Monoclinic K2SnHfSe4 from first principles

The starting structure is a calculated one from the Alexandria database (agm004819904).

Method
VASP relaxed the cell in r2SCAN, with PBE PAW potentials (K_sv, Se, Sn_d, Hf_pv), a 500 eV cutoff, Gaussian smearing of 0.02 eV. A copy was also relaxed with the hybrid HSE06 (VASP) and PBEsol (GPAW).

Computing times, on virtual CPUs of a shared Intel Xeon server
Method | k-points | One run
r2SCAN (VASP) | 4×6×3 | not given
r2SCAN (GPAW) | 4×6×3 | 5 min on 4 CPUs
PBEsol (GPAW) | 4×6×3 | 2.7 min on 2 CPUs
rSCAN (GPAW) | 4×6×3 | 6.2 min on 2 CPUs
OFR2 (VASP) | 4×6×3 | not given
PBEsol0 (VASP) | 2×4×2 | not given
HSE06 (VASP) | 2×4×2 | not given
One run is the wall time to compute the 8-atom cell from scratch, at fixed geometry with those k-points, plus any analysis of its bands, orbitals and charges, which differs between methods. Semilocal runs correct the energies, forces and stresses of PBEsol0 (VASP) and HSE06 (VASP) for a coarse k-mesh, and a single run's time leaves them out.

The HSE06 k-mesh is coarse, which can put its gap about 0.05 eV off.

Structure
{"space_group": "P2/m (No. 10)", "abc_angstrom": [7.375, 4.077, 7.821], "angles": [90, 106.6, 90], "sites": [["K", "1a", 0, 0, 0], ["K", "1e", 0.5, 0.5, 0], ["Se", "2m", 0.2101, 0, 0.6957], ["Se", "2n", 0.235, 0.5, 0.2974], ["Sn", "1g", 0.5, 0, 0.5], ["Hf", "1f", 0, 0.5, 0.5]]}

K has 6 Se at 3.19 to 3.44 Å; Hf has 6 Se at 2.66 to 2.75 Å; Sn has 6 Se at 2.95 to 2.96 Å.

Properties
Band gap (eV): r2SCAN gives 0.22, HSE06 gives 0.57, PBEsol gives 0.00
Formation energy (eV/atom): r2SCAN gives −1.281, HSE06 gives −1.223, PBEsol gives −1.111
Volume per atom (Å³): r2SCAN gives 28.17, HSE06 gives 28.28, PBEsol gives 27.27
Bulk modulus (GPa): r2SCAN gives 39, PBEsol gives 38
Harmonic-mean hole mass (m_e): HSE06 gives 0.30
Shear modulus (GPa): r2SCAN gives 25, PBEsol gives 24

The hybrid PBEsol0 in the program VASP disagrees on the band gap, giving 1.02 eV.

Stability
At 0 K, PBEsol finds no imaginary vibration at the zone centre.